Relaxed structures: SnO2

The outermost plane of O on both faces of a (001) film of SnO2 was replaced by S or Se. The film has 18 atoms in its cell. They relaxed, at the in-plane lattice that an earlier step gave it.

A (001) film of SnO2, about 8 Å thick, relaxed in PBEsol (GPAW):
18
Lattice="5.7417 0 0 0 4.7351 0 0 0 20.0647" pbc="T T F"
O 3.927 2.101 6.488
O 1.056 2.634 6.488
Sn 2.34 1.385 7.414
Sn 5.211 3.35 7.414
O 0.692 0.234 8.15
O 3.563 4.501 8.15
O 2.01 2.287 9.219
O 4.881 2.448 9.219
Sn 0.469 1.184 10.032
Sn 3.34 3.551 10.032
O 2.01 0.08 10.845
O 4.881 4.655 10.845
O 0.692 2.133 11.915
O 3.563 2.602 11.915
Sn 2.34 0.983 12.65
Sn 5.211 3.752 12.65
O 3.927 0.267 13.576
O 1.056 4.469 13.576

A (001) film of SnO2, about 8 Å thick, with S for the outermost O, relaxed in PBEsol (GPAW):
18
Lattice="5.7417 0 0 0 4.7351 0 0 0 20.0881" pbc="T T F"
S 4.152 1.592 5.968
S 1.281 3.143 5.968
Sn 2.223 1.192 7.356
Sn 5.094 3.543 7.356
O 0.621 0.244 8.242
O 3.492 4.491 8.242
O 1.998 2.245 9.147
O 4.869 2.49 9.147
Sn 0.418 1.184 10.044
Sn 3.289 3.551 10.044
O 1.998 0.122 10.942
O 4.869 4.613 10.942
O 0.621 2.123 11.846
O 3.492 2.612 11.846
Sn 2.223 1.175 12.732
Sn 5.094 3.56 12.732
S 4.152 0.776 14.121
S 1.281 3.959 14.121

A (001) film of SnO2, about 8 Å thick, with Se for the outermost O, relaxed in PBEsol (GPAW):
18
Lattice="5.7417 0 0 0 4.7351 0 0 0 20.0881" pbc="T T F"
Se 4.228 1.474 5.833
Se 1.357 3.261 5.833
Sn 2.196 1.138 7.34
Sn 5.066 3.598 7.34
O 0.613 0.21 8.279
O 3.483 4.525 8.279
O 1.973 2.24 9.12
O 4.844 2.495 9.12
Sn 0.387 1.184 10.044
Sn 3.258 3.551 10.044
O 1.973 0.127 10.968
O 4.844 4.608 10.968
O 0.613 2.158 11.809
O 3.483 2.577 11.809
Sn 2.196 1.23 12.748
Sn 5.066 3.505 12.748
Se 4.228 0.894 14.255
Se 1.357 3.842 14.255
